Relaxed structures: GaAl2N3

In GaAl2N3, one Al atom in 8 (site 2 of 2) was replaced by Si or Sn. All runs used one cell of 24 atoms, in which the atoms and the lattice relaxed.

Si substituting for Al (site 2 of 2) in GaAl2N3 (P3m1), 1 in 8, spin-polarized, relaxed in PBEsol (VASP):
{"group": "P3m1", "cell": {"a": 6.226, "c": 7.624}, "sites": [["Al", "1c", "2/3", "1/3", 0.3336], ["Al", "3d", 0.0035, 0.5017, 0.6619], ["Al", "3d", 0.1676, 0.3352, 0.338], ["Ga", "1b", "1/3", "2/3", 0.0019], ["Ga", "3d", 0.3307, 0.1653, 0.0007], ["N", "1a", 0, 0, 0.4304], ["N", "1b", "1/3", "2/3", 0.7455], ["N", "1c", "2/3", "1/3", 0.0832], ["N", "3d", 0.1658, 0.3317, 0.0913], ["N", "3d", 0.3172, 0.1586, 0.7397], ["N", "3d", 0.5004, 0.0007, 0.4156], ["Si", "1a", 0, 0, 0.6639]]}

Sn substituting for Al (site 2 of 2) in GaAl2N3 (P3m1), 1 in 8, spin-polarized, relaxed in PBEsol (VASP):
{"group": "P3m1", "cell": {"a": 6.333, "c": 7.754}, "sites": [["Al", "1c", "2/3", "1/3", 0.3404], ["Al", "3d", 0.0027, 0.5013, 0.6637], ["Al", "3d", 0.1697, 0.3395, 0.3304], ["Ga", "1b", "1/3", "2/3", 0.9952], ["Ga", "3d", 0.3375, 0.1687, 0.0071], ["N", "1a", 0, 0, 0.3909], ["N", "1b", "1/3", "2/3", 0.7419], ["N", "1c", "2/3", "1/3", 0.0976], ["N", "3d", 0.0007, 0.5004, 0.4171], ["N", "3d", 0.1683, 0.3366, 0.086], ["N", "3d", 0.3585, 0.1793, 0.7528], ["Sn", "1a", 0, 0, 0.6626]]}
